Relaxed structures: PtAl

Hydrostatic pressure was applied to PtAl. The atoms and the lattice relaxed at each pressure.

PtAl (P213), relaxed in optB88-vdW (CP2K):
{"group": "P2_13", "cell": {"a": 4.926}, "sites": [["Al", "4a", 0.157, 0.343, 0.657], ["Pt", "4a", 0.1569, 0.1569, 0.1569]]}

PtAl (P213), at 2 GPa, relaxed in r2SCAN (VASP):
{"group": "P2_13", "cell": {"a": 4.862}, "sites": [["Al", "4a", 0.1557, 0.3443, 0.6557], ["Pt", "4a", 0.1551, 0.1551, 0.1551]]}

PtAl (P213), at 4 GPa, relaxed in r2SCAN (VASP):
{"group": "P2_13", "cell": {"a": 4.847}, "sites": [["Al", "4a", 0.1556, 0.3444, 0.6556], ["Pt", "4a", 0.155, 0.155, 0.155]]}

PtAl (P213), at 8 GPa, relaxed in r2SCAN (VASP):
{"group": "P2_13", "cell": {"a": 4.82}, "sites": [["Al", "4a", 0.1554, 0.3446, 0.6554], ["Pt", "4a", 0.155, 0.155, 0.155]]}

PtAl (P213), at 8 GPa, relaxed in LAK (VASP):
{"group": "P2_13", "cell": {"a": 4.842}, "sites": [["Al", "4a", 0.1549, 0.3451, 0.6549], ["Pt", "4a", 0.1556, 0.1556, 0.1556]]}

PtAl (P213), at 8 GPa, relaxed in optB88-vdW (CP2K):
{"group": "P2_13", "cell": {"a": 4.86}, "sites": [["Al", "4a", 0.1564, 0.3436, 0.6564], ["Pt", "4a", 0.1564, 0.1564, 0.1564]]}
